Ca2Ag2Te2ICl (C2/m)

This crystal was derived from CaAgTeI (R-3m) by replacing 50% of the I by Cl in an ordered pattern.

r2SCAN+D3(BJ): meta-GGA DFT (VASP), gave the structure
HSE06+D3(BJ): hybrid DFT (VASP), at the r2SCAN+D3(BJ) geometry
rev-vdW-DF2: plane-wave DFT (VASP), relaxed for itself

Computing times, on virtual CPUs of a shared Intel Xeon server
Method | k-points | One run
r2SCAN+D3(BJ) (VASP) | 6×4×6 | not given
r2SCAN+D3(BJ) (GPAW) | 6×4×6 | 51 min on 8 CPUs
rev-vdW-DF2 (VASP) | 6×4×6 | not given
r2SCAN+D4 (VASP) | 6×4×6 | not given
r2SCAN-L (VASP) | 6×4×6 | not given
HSE06+D3(BJ) (VASP) | 3×2×3 | not given
One run is the wall time to compute the 16-atom cell from scratch, at fixed geometry with those k-points, plus any analysis of its bands, orbitals and charges, which differs between methods.

Spin-orbit coupling is left out of the properties listed below, though the crystal holds I and Te. The formation energy's elemental references include the I2 molecule.

data_Ca2Ag2Te2ICl
_symmetry_space_group_name_H-M 'C2/m'
_symmetry_Int_Tables_number 12
_cell_length_a 27.892
_cell_length_b 4.486
_cell_length_c 7.727
_cell_angle_alpha 90
_cell_angle_beta 98.09
_cell_angle_gamma 90
loop_
_atom_site_label
_atom_site_fract_x
_atom_site_fract_y
_atom_site_fract_z
Ca1 0.1118 0 0.6687
Ca2 0.6093 0 0.1875
Ag1 0.2777 0 0.093
Ag2 0.2201 0 0.3973
Te1 0.1745 0 0.0422
Te2 0.3225 0 0.4524
I1 0.4523 0 0.1921
Cl1 0.0678 0 0.3247

Band gap (eV): r2SCAN+D3(BJ) gives 2.28, HSE06+D3(BJ) gives 2.64, rev-vdW-DF2 gives 1.71
Formation energy (eV/atom): r2SCAN+D3(BJ) gives −1.398, rev-vdW-DF2 gives −1.256
Volume per atom (Å³): r2SCAN+D3(BJ) gives 29.92, rev-vdW-DF2 gives 30.00
Harmonic-mean electron mass (m_e): r2SCAN+D3(BJ) gives 0.330, rev-vdW-DF2 gives 0.265

In r2SCAN+D3(BJ) the gap is direct in this ordered cell; the valence edge is mainly Te p and Ag d.

At 0 K, the machine-learned potential SevenNet-l3i5+D3(BJ) finds no imaginary vibration in a supercell of 32 atoms.